Relaxed structures: LaAuSn

In LaAuSn, every Au atom was replaced by Cu or Ag. Each began in the structure of LaAuSn, and the atoms and the lattice relaxed within its symmetry.

LaAuSn (F-43m), relaxed in LDA (GPAW):
{"group": "F-43m", "cell": {"a": 6.835}, "sites": [["Au", "4c", 0.25, 0.25, 0.25], ["La", "4a", 0, 0, 0], ["Sn", "4b", 0, 0, 0.5]]}

LaAuSn (F-43m), relaxed in OFR2 (VASP):
{"group": "F-43m", "cell": {"a": 6.895}, "sites": [["Au", "4c", 0.25, 0.25, 0.25], ["La", "4a", 0, 0, 0], ["Sn", "4b", 0, 0, 0.5]]}

LaAuSn (F-43m), relaxed in MS2 (GPAW):
{"group": "F-43m", "cell": {"a": 6.903}, "sites": [["Au", "4c", 0.25, 0.25, 0.25], ["La", "4a", 0, 0, 0], ["Sn", "4b", 0, 0, 0.5]]}

LaCuSn (F-43m), relaxed in PBEsol (VASP):
{"group": "F-43m", "cell": {"a": 6.645}, "sites": [["Cu", "4c", 0.25, 0.25, 0.25], ["La", "4a", 0, 0, 0], ["Sn", "4b", 0, 0, 0.5]]}

LaCuSn (F-43m), relaxed in LDA (GPAW):
{"group": "F-43m", "cell": {"a": 6.579}, "sites": [["Cu", "4c", 0.25, 0.25, 0.25], ["La", "4a", 0, 0, 0], ["Sn", "4b", 0, 0, 0.5]]}

LaCuSn (F-43m), relaxed in OFR2 (VASP):
{"group": "F-43m", "cell": {"a": 6.661}, "sites": [["Cu", "4c", 0.25, 0.25, 0.25], ["La", "4a", 0, 0, 0], ["Sn", "4b", 0, 0, 0.5]]}

LaCuSn (F-43m), relaxed in MS2 (GPAW):
{"group": "F-43m", "cell": {"a": 6.665}, "sites": [["Cu", "4c", 0.25, 0.25, 0.25], ["La", "4a", 0, 0, 0], ["Sn", "4b", 0, 0, 0.5]]}

LaAgSn (F-43m), relaxed in r2SCAN (VASP):
{"group": "F-43m", "cell": {"a": 6.976}, "sites": [["Ag", "4c", 0.25, 0.25, 0.25], ["La", "4a", 0, 0, 0], ["Sn", "4b", 0, 0, 0.5]]}

LaAgSn (F-43m), relaxed in PBEsol (VASP):
{"group": "F-43m", "cell": {"a": 6.886}, "sites": [["Ag", "4c", 0.25, 0.25, 0.25], ["La", "4a", 0, 0, 0], ["Sn", "4b", 0, 0, 0.5]]}

LaAgSn (F-43m), relaxed in MS2 (GPAW):
{"group": "F-43m", "cell": {"a": 6.912}, "sites": [["Ag", "4c", 0.25, 0.25, 0.25], ["La", "4a", 0, 0, 0], ["Sn", "4b", 0, 0, 0.5]]}
